Relaxed structures: GaTe

The amount of Be in GaTe was varied, by putting it in place of one Te atom in cells of 32 and 8 atoms. In each cell the atoms and the lattice relaxed.

GaTe (P63/mmc), relaxed in r2SCAN+rVV10 (our DFT code):
{"group": "P6_3/mmc", "cell": {"a": 4.068, "c": 16.988}, "sites": [["Ga", "4f", "1/3", "2/3", 0.1786], ["Te", "4f", "1/3", "2/3", 0.6044]]}

Be substituting for Te in GaTe (P63/mmc), 6.25% Be, relaxed in r2SCAN+rVV10 (our DFT code):
{"group": "P3m1", "cell": {"a": 8.117, "c": 16.759}, "sites": [["Be", "1a", 0, 0, 0.6422], ["Ga", "1a", 0, 0, 0.1768], ["Ga", "1a", 0, 0, 0.3216], ["Ga", "1c", "2/3", "1/3", 0.6752], ["Ga", "1c", "2/3", "1/3", 0.8203], ["Ga", "3d", 0.0002, 0.5001, 0.3228], ["Ga", "3d", 0.0004, 0.5002, 0.1779], ["Ga", "3d", 0.1604, 0.3208, 0.6726], ["Ga", "3d", 0.1672, 0.3345, 0.819], ["Te", "1a", 0, 0, 0.8955], ["Te", "1c", "2/3", "1/3", 0.103], ["Te", "1c", "2/3", "1/3", 0.3974], ["Te", "3d", 0.0012, 0.5006, 0.6014], ["Te", "3d", 0.166, 0.332, 0.3979], ["Te", "3d", 0.1669, 0.3338, 0.1023], ["Te", "3d", 0.5004, 0.0009, 0.8954]]}

Be substituting for Te in GaTe (P63/mmc), 6.25% Be, relaxed in rVV10 (our DFT code):
{"group": "P3m1", "cell": {"a": 8.317, "c": 16.637}, "sites": [["Be", "1a", 0, 0, 0.6371], ["Ga", "1a", 0, 0, 0.1748], ["Ga", "1a", 0, 0, 0.3239], ["Ga", "1c", "2/3", "1/3", 0.6741], ["Ga", "1c", "2/3", "1/3", 0.8236], ["Ga", "3d", 0.0001, 0.5, 0.3251], ["Ga", "3d", 0.0005, 0.5003, 0.1759], ["Ga", "3d", 0.155, 0.3101, 0.6682], ["Ga", "3d", 0.1665, 0.3331, 0.8198], ["Te", "1a", 0, 0, 0.9], ["Te", "1c", "2/3", "1/3", 0.0994], ["Te", "1c", "2/3", "1/3", 0.4014], ["Te", "3d", 0.0006, 0.5003, 0.8986], ["Te", "3d", 0.0019, 0.5009, 0.6004], ["Te", "3d", 0.166, 0.332, 0.402], ["Te", "3d", 0.1668, 0.3337, 0.0985]]}

Be substituting for Te in GaTe (P63/mmc), 25% Be, relaxed in r2SCAN+rVV10 (our DFT code):
8
Lattice="3.9546 0 0 -1.9773 3.4248 0 0 0 16.505" pbc="T T T"
Te 1.977 1.142 1.491
Ga 0 2.283 2.807
Ga 0 2.283 5.229
Te 1.977 1.142 6.54
Ga 1.977 1.142 10.385
Be 0 2.283 11.966
Ga 1.977 1.142 13.017
Te 0 2.283 14.586

Be substituting for Te in GaTe (P63/mmc), 25% Be, relaxed in rVV10 (our DFT code):
8
Lattice="4.0458 0 0 -2.0229 3.5038 0 0 0 16.52" pbc="T T T"
Te 2.023 1.168 1.45
Ga 0 2.336 2.788
Ga 0 2.336 5.261
Te 2.023 1.168 6.602
Ga 2.023 1.168 10.291
Be 0 2.336 12.096
Ga 2.023 1.168 12.957
Te 0 2.336 14.635

Be substituting for Te in GaTe (P63/mmc), 25% Be, relaxed in LDA (GPAW):
8
Lattice="3.8966 0 0 -1.9483 3.3745 0 0 0 15.874" pbc="T T T"
Te 1.948 1.125 1.335
Ga 0 2.25 2.665
Ga 0 2.25 5.071
Te 1.948 1.125 6.396
Ga 1.948 1.125 9.922
Be 0 2.25 11.484
Ga 1.948 1.125 12.527
Te 0 2.25 14.096
